Relaxed structures: HfZrCu2Sn4

Superlattices of HfZrCu2Sn4 and HfZrAg2Sn4 were built with (100) interfaces. Each has n planes of Cu and then n of Ag, and n was varied. Each stands free: its atoms and lattice relaxed, so the two kinds of layer share one in-plane lattice. The two pure crystals are given unstrained, in the same structure.

HfZrCu2Sn4 (P4mm), relaxed in PBEsol (GPAW):
{"group": "P4mm", "cell": {"a": 4.127, "c": 9.099}, "sites": [["Cu", "2c", 0, 0.5, 0.2447], ["Hf", "1a", 0, 0, 0.0007], ["Sn", "1a", 0, 0, 0.4211], ["Sn", "1b", 0.5, 0.5, 0.0699], ["Sn", "2c", 0, 0.5, 0.7486], ["Zr", "1b", 0.5, 0.5, 0.4962]]}

HfZrCuAgSn4 (Pmm2), 1 + 1 superlattice, relaxed in PBEsol (GPAW):
{"group": "Pmm2", "cell": {"a": 4.129, "b": 4.136, "c": 9.407}, "sites": [["Ag", "1b", 0, 0.5, 0.2458], ["Cu", "1c", 0.5, 0, 0.2443], ["Hf", "1a", 0, 0, 0.9909], ["Sn", "1a", 0, 0, 0.4349], ["Sn", "1b", 0, 0.5, 0.7484], ["Sn", "1c", 0.5, 0, 0.7482], ["Sn", "1d", 0.5, 0.5, 0.0567], ["Zr", "1d", 0.5, 0.5, 0.5053]]}

HfZrCuAgSn4 (Pm), 2 + 2 superlattice, relaxed in PBEsol (GPAW):
{"group": "Pm", "cell": {"a": 8.289, "b": 4.135, "c": 9.373, "beta": 90.16}, "sites": [["Ag", "1a", 0.751, 0, 0.7553], ["Ag", "1b", 0.4986, 0.5, 0.7533], ["Cu", "1a", 0.2515, 0, 0.7546], ["Cu", "1b", 0.9986, 0.5, 0.7564], ["Hf", "1a", 0.0023, 0, 0.0061], ["Hf", "1a", 0.4962, 0, 0.0098], ["Sn", "1a", 0.006, 0, 0.5746], ["Sn", "1a", 0.249, 0, 0.2511], ["Sn", "1a", 0.497, 0, 0.5575], ["Sn", "1a", 0.7509, 0, 0.2521], ["Sn", "1b", 0.0008, 0.5, 0.2522], ["Sn", "1b", 0.2444, 0.5, 0.9344], ["Sn", "1b", 0.4992, 0.5, 0.2515], ["Sn", "1b", 0.7528, 0.5, 0.9502], ["Zr", "1b", 0.248, 0.5, 0.4973], ["Zr", "1b", 0.7536, 0.5, 0.4944]]}

HfZrAg2Sn4 (P4mm), relaxed in PBEsol (GPAW):
{"group": "P4mm", "cell": {"a": 4.151, "c": 9.628}, "sites": [["Ag", "2c", 0, 0.5, 0.2456], ["Hf", "1a", 0, 0, 0.9839], ["Sn", "1a", 0, 0, 0.4451], ["Sn", "1b", 0.5, 0.5, 0.0469], ["Sn", "2c", 0, 0.5, 0.748], ["Zr", "1b", 0.5, 0.5, 0.5114]]}
